Relaxed structures: Sc3Cu4Si2

Films of Sc3Cu4Si2 with (10-10) faces were cut to different thicknesses. Each has the bulk's composition, and bare surfaces. Indices refer to the conventional cell of the ordered crystal (P-62m). The in-plane lattice was held at the bulk's, and all atoms relaxed.

Sc3Cu4Si2 (P-62m), relaxed in PBEsol:
{"group": "P-62m", "cell": {"a": 6.331, "c": 3.904}, "sites": [["Cu", "1a", 0, 0, 0], ["Cu", "3g", 0, 0.7558, 0.5], ["Sc", "3f", 0, 0.4126, 0], ["Si", "2d", "1/3", "2/3", 0.5]]}

The (10-10) surface of Sc3Cu4Si2 (P-62m), 5.5 Å film, relaxed in r2SCAN:
9
Lattice="6.3853 0 0 0 3.9254 0 0 0 17.5246" pbc="T T F"
Sc 1.773 0 6.539
Si 0.012 1.963 6.855
Cu 4.048 1.963 7.531
Cu 3.155 0 8.762
Sc 5.854 0 8.762
Cu 1.674 1.963 8.762
Cu 4.048 1.963 9.993
Si 0.012 1.963 10.669
Sc 1.773 0 10.985

The (10-10) surface of Sc3Cu4Si2 (P-62m), 5.5 Å film, relaxed in PBEsol:
9
Lattice="6.3313 0 0 0 3.9036 0 0 0 17.5246" pbc="T T F"
Sc 1.781 0 6.551
Si 0.004 1.952 6.865
Cu 4.006 1.952 7.53
Cu 3.125 0 8.762
Sc 5.801 0 8.762
Cu 1.649 1.952 8.762
Cu 4.006 1.952 9.995
Si 0.004 1.952 10.66
Sc 1.781 0 10.974

The (10-10) surface of Sc3Cu4Si2 (P-62m), 11.0 Å film, relaxed in r2SCAN:
18
Lattice="6.3853 0 0 0 3.9254 0 0 0 23.0075" pbc="T T F"
Sc 1.846 0 6.556
Si 0.019 1.963 6.763
Cu 4.057 1.963 7.604
Sc 5.839 0 8.619
Cu 1.645 1.963 8.67
Cu 3.169 0 8.824
Cu 3.948 1.963 10.165
Si 6.378 1.963 10.517
Sc 1.834 0 11.087
Sc 5.026 0 11.921
Si 3.186 1.963 12.49
Cu 0.755 1.963 12.843
Cu 6.362 0 14.183
Cu 4.838 1.963 14.337
Sc 2.646 0 14.388
Cu 0.864 1.963 15.404
Si 3.211 1.963 16.244
Sc 5.038 0 16.451

The (10-10) surface of Sc3Cu4Si2 (P-62m), 11.0 Å film, relaxed in PBEsol:
18
Lattice="6.3313 0 0 0 3.9036 0 0 0 23.0075" pbc="T T F"
Sc 1.858 0 6.597
Si 0.02 1.952 6.8
Cu 4.024 1.952 7.627
Sc 5.788 0 8.641
Cu 1.629 1.952 8.696
Cu 3.142 0 8.853
Cu 3.904 1.952 10.174
Si 6.316 1.952 10.523
Sc 1.809 0 11.092
Sc 4.975 0 11.916
Si 3.151 1.952 12.485
Cu 0.738 1.952 12.833
Cu 6.308 0 14.154
Cu 4.794 1.952 14.312
Sc 2.623 0 14.366
Cu 0.859 1.952 15.38
Si 3.186 1.952 16.208
Sc 5.024 0 16.41

The (10-10) surface of Sc3Cu4Si2 (P-62m), 16.4 Å film, relaxed in r2SCAN:
27
Lattice="6.3853 0 0 0 3.9254 0 0 0 28.4905" pbc="T T F"
Sc 1.836 0 6.526
Si 0.015 1.963 6.749
Cu 4.069 1.963 7.571
Sc 5.842 0 8.607
Cu 1.654 1.963 8.651
Cu 3.176 0 8.774
Cu 3.967 1.963 10.121
Si 6.382 1.963 10.51
Sc 1.846 0 11.026
Sc 5.06 0 11.94
Si 3.186 1.963 12.41
Cu 0.762 1.963 12.875
Sc 2.63 0 14.245
Cu 6.369 0 14.245
Cu 4.807 1.963 14.245
Cu 0.762 1.963 15.615
Si 3.186 1.963 16.081
Sc 5.06 0 16.551
Sc 1.846 0 17.465
Si 6.382 1.963 17.98
Cu 3.967 1.963 18.37
Cu 3.176 0 19.716
Cu 1.654 1.963 19.839
Sc 5.842 0 19.883
Cu 4.069 1.963 20.92
Si 0.015 1.963 21.742
Sc 1.836 0 21.964

The (10-10) surface of Sc3Cu4Si2 (P-62m), 16.4 Å film, relaxed in PBEsol:
27
Lattice="6.3313 0 0 0 3.9036 0 0 0 28.4905" pbc="T T F"
Sc 1.855 0 6.59
Si 0.023 1.952 6.812
Cu 4.039 1.952 7.615
Sc 5.795 0 8.654
Cu 1.64 1.952 8.703
Cu 3.153 0 8.827
Cu 3.926 1.952 10.152
Si 6.322 1.952 10.543
Sc 1.824 0 11.054
Sc 5.008 0 11.957
Si 3.152 1.952 12.427
Cu 0.746 1.952 12.894
Sc 2.601 0 14.245
Cu 6.307 0 14.245
Cu 4.764 1.952 14.245
Cu 0.746 1.952 15.597
Si 3.152 1.952 16.064
Sc 5.008 0 16.534
Sc 1.824 0 17.436
Si 6.322 1.952 17.948
Cu 3.926 1.952 18.338
Cu 3.153 0 19.664
Sc 5.795 0 19.836
Cu 1.64 1.952 19.787
Cu 4.039 1.952 20.876
Si 0.023 1.952 21.678
Sc 1.855 0 21.9

The (10-10) surface of Sc3Cu4Si2 (P-62m), 21.9 Å film, relaxed in r2SCAN:
36
Lattice="6.3853 0 0 0 3.9254 0 0 0 33.9735" pbc="T T F"
Sc 1.84 0 6.505
Si 0.019 1.963 6.729
Cu 4.07 1.963 7.548
Sc 5.842 0 8.584
Cu 1.654 1.963 8.632
Cu 3.177 0 8.753
Cu 3.964 1.963 10.098
Si 6.38 1.963 10.487
Sc 1.845 0 11.003
Sc 5.056 0 11.911
Si 3.187 1.963 12.392
Cu 0.765 1.963 12.848
Sc 2.631 0 14.227
Cu 6.377 0 14.199
Cu 4.813 1.963 14.225
Cu 0.778 1.963 15.571
Si 3.189 1.963 16.073
Sc 5.072 0 16.49
Sc 1.88 0 17.483
Si 6.382 1.963 17.9
Cu 3.971 1.963 18.403
Sc 5.823 0 19.746
Cu 1.62 1.963 19.749
Cu 3.184 0 19.775
Cu 3.958 1.963 21.125
Si 6.379 1.963 21.581
Sc 1.864 0 22.063
Sc 5.038 0 22.97
Si 3.188 1.963 23.487
Cu 0.772 1.963 23.875
Cu 6.37 0 25.22
Cu 4.847 1.963 25.342
Sc 2.65 0 25.389
Cu 0.877 1.963 26.425
Si 3.212 1.963 27.244
Sc 5.032 0 27.468

The (10-10) surface of Sc3Cu4Si2 (P-62m), 21.9 Å film, relaxed in PBEsol:
36
Lattice="6.3313 0 0 0 3.9036 0 0 0 33.9735" pbc="T T F"
Sc 1.859 0 6.592
Si 0.029 1.952 6.815
Cu 4.042 1.952 7.616
Sc 5.798 0 8.653
Cu 1.642 1.952 8.707
Cu 3.156 0 8.829
Cu 3.925 1.952 10.154
Si 6.323 1.952 10.542
Sc 1.825 0 11.055
Sc 5.008 0 11.951
Si 3.155 1.952 12.433
Cu 0.752 1.952 12.888
Cu 6.317 0 14.223
Cu 4.772 1.952 14.249
Sc 2.603 0 14.252
Cu 0.763 1.952 15.577
Si 3.157 1.952 16.082
Sc 5.022 0 16.496
Sc 1.857 0 17.477
Si 6.322 1.952 17.892
Cu 3.929 1.952 18.396
Sc 5.769 0 19.722
Cu 1.607 1.952 19.724
Cu 3.151 0 19.751
Cu 3.918 1.952 21.085
Si 6.32 1.952 21.54
Sc 1.842 0 22.022
Sc 4.991 0 22.919
Si 3.157 1.952 23.431
Cu 0.76 1.952 23.82
Cu 6.321 0 25.145
Sc 2.632 0 25.32
Cu 4.808 1.952 25.266
Cu 0.876 1.952 26.358
Si 3.194 1.952 27.158
Sc 5.024 0 27.381
